Relaxed structures: AgTaO3

In AgTaO3, every Ta atom was replaced by V or Nb. Each began in the structure of AgTaO3, and the atoms and the lattice relaxed within its symmetry.

AgTaO3 (C2/m), unstable to distortion according to a learned potential, relaxed in TM (VASP):
{"group": "C2/m", "cell": {"a": 10.163, "b": 3.816, "c": 6.93, "beta": 103.42}, "sites": [["Ag", "4i", 0.1205, 0, 0.4225], ["O", "4i", 0.072, 0.5, 0.1814], ["O", "4i", 0.1491, 0.5, 0.6306], ["O", "4i", 0.1679, 0, 0.9454], ["Ta", "4i", 0.1186, 0.5, 0.8817]]}

AgVO3 (C2/m), relaxed in r2SCAN (VASP):
{"group": "C2/m", "cell": {"a": 11.361, "b": 3.621, "c": 7.492, "beta": 111.96}, "sites": [["Ag", "4i", 0.1043, 0, 0.4051], ["O", "4i", 0.0087, 0.5, 0.7687], ["O", "4i", 0.1946, 0.5, 0.627], ["O", "4i", 0.2004, 0, 0.9036], ["V", "4i", 0.1658, 0.5, 0.8315]]}

AgVO3 (C2/m), relaxed in PBEsol (GPAW):
{"group": "C2/m", "cell": {"a": 11.319, "b": 3.605, "c": 7.575, "beta": 113.12}, "sites": [["Ag", "4i", 0.1032, 0, 0.4141], ["O", "4i", 0.0088, 0.5, 0.7545], ["O", "4i", 0.2005, 0.5, 0.6277], ["O", "4i", 0.2033, 0, 0.9011], ["V", "4i", 0.1681, 0.5, 0.8266]]}

AgNbO3 (C2/m), unstable to distortion according to a learned potential, relaxed in r2SCAN (VASP):
{"group": "C2/m", "cell": {"a": 10.411, "b": 3.772, "c": 6.882, "beta": 101.13}, "sites": [["Ag", "4i", 0.1187, 0, 0.4165], ["Nb", "4i", 0.1214, 0.5, 0.8814], ["O", "4i", 0.0608, 0.5, 0.1823], ["O", "4i", 0.1563, 0.5, 0.633], ["O", "4i", 0.1699, 0, 0.9487]]}

AgNbO3 (C2/m), unstable to distortion according to a learned potential, relaxed in PBEsol (GPAW):
{"group": "C2/m", "cell": {"a": 10.339, "b": 3.742, "c": 6.794, "beta": 101.1}, "sites": [["Ag", "4i", 0.1168, 0, 0.4158], ["Nb", "4i", 0.1213, 0.5, 0.8796], ["O", "4i", 0.0612, 0.5, 0.1839], ["O", "4i", 0.1576, 0.5, 0.6297], ["O", "4i", 0.1702, 0, 0.9488]]}

AgNbO3 (C2/m), unstable to distortion according to a learned potential, relaxed in TM (VASP):
{"group": "C2/m", "cell": {"a": 10.194, "b": 3.798, "c": 6.922, "beta": 103.54}, "sites": [["Ag", "4i", 0.1195, 0, 0.4181], ["Nb", "4i", 0.118, 0.5, 0.8776], ["O", "4i", 0.0701, 0.5, 0.1843], ["O", "4i", 0.15, 0.5, 0.6295], ["O", "4i", 0.1667, 0, 0.9464]]}

AgVO3 (C2/m), held on the lattice of AgTaO3, relaxed in r2SCAN (VASP):
{"group": "C2/m", "cell": {"a": 10.353, "b": 3.794, "c": 6.901, "beta": 101.06}, "sites": [["Ag", "4i", 0.0962, 0, 0.3814], ["O", "4i", 0.0119, 0.5, 0.1981], ["O", "4i", 0.1856, 0, 0.9252], ["O", "4i", 0.1871, 0.5, 0.6271], ["V", "4i", 0.1536, 0.5, 0.8541]]}

AgVO3 (C2/m), held on the lattice of AgTaO3, relaxed in PBEsol (GPAW):
{"group": "C2/m", "cell": {"a": 10.302, "b": 3.781, "c": 6.808, "beta": 101.01}, "sites": [["Ag", "4i", 0.0955, 0, 0.3784], ["O", "4i", 0.0127, 0.5, 0.2018], ["O", "4i", 0.1856, 0, 0.9236], ["O", "4i", 0.1877, 0.5, 0.621], ["V", "4i", 0.1538, 0.5, 0.8507]]}
